Relaxed structures: Hf3ZrO8

One point defect at a time was put into Hf3ZrO8: O vacancy (site 3 of 6); Cu interstitial. The perfect cell has 24 atoms. Its lattice was held, and the atoms relaxed.

A neutral O vacancy (site 3 of 6) in Hf3ZrO8 (Pmm2), 24-atom cell, relaxed in PBEsol (VASP):
23
Lattice="-3.5611 0 -5.1423 3.5611 0 -5.1423 0 -7.1206 0" pbc="T T T"
Zr 0 -7.099 -10.279
O 0 -1.794 -9.255
O 0 -5.323 -9.181
Hf -1.716 -5.338 -7.679
Hf 1.716 -5.338 -7.679
O 0 -1.8 -6.67
O -1.775 -7.053 -6.204
O 1.775 -7.053 -6.204
O -1.747 -3.654 -6.177
O 1.747 -3.654 -6.177
Zr 0 -7.102 -5.145
Hf 0 -3.534 -5.121
O 0 -5.325 -4.202
O 0 -1.779 -4.067
O -1.791 -3.555 -3.604
O 1.791 -3.555 -3.604
O -1.8 -0.002 -3.601
O 1.8 -0.002 -3.601
Hf -1.788 -1.782 -2.593
Hf 1.788 -1.782 -2.593
O 0 -5.314 -1.559
O 0 -1.828 -1.521
Hf 0 -3.581 -0.023

A neutral Cu interstitial in Hf3ZrO8 (Pmm2), 24-atom cell, spin-polarized, relaxed in PBEsol (VASP):
25
Lattice="-3.5611 0 -5.1423 3.5611 0 -5.1423 0 -7.1206 0" pbc="T T T"
Zr 0 0 -10.149
O 0 -5.265 -9.21
O 0 -1.856 -9.21
Hf -1.73 -5.268 -7.723
Hf 1.73 -5.268 -7.723
Hf -1.73 -1.852 -7.723
Hf 1.73 -1.852 -7.723
O 0 -5.335 -6.656
O 0 -1.786 -6.656
O -1.742 -3.56 -6.241
O 1.742 -3.56 -6.241
O -1.806 0 -6.162
O 1.806 0 -6.162
Zr 0 0 -5.187
Hf 0 -3.56 -5.136
O 0 -5.322 -4.112
O 0 -1.799 -4.112
O -1.762 -3.56 -3.691
O 1.762 -3.56 -3.691
O -1.968 0 -3.545
O 1.968 0 -3.545
Cu 0 0 -2.51
O 0 -5.2 -1.537
O 0 -1.92 -1.537
Hf 0 -3.56 -0.071
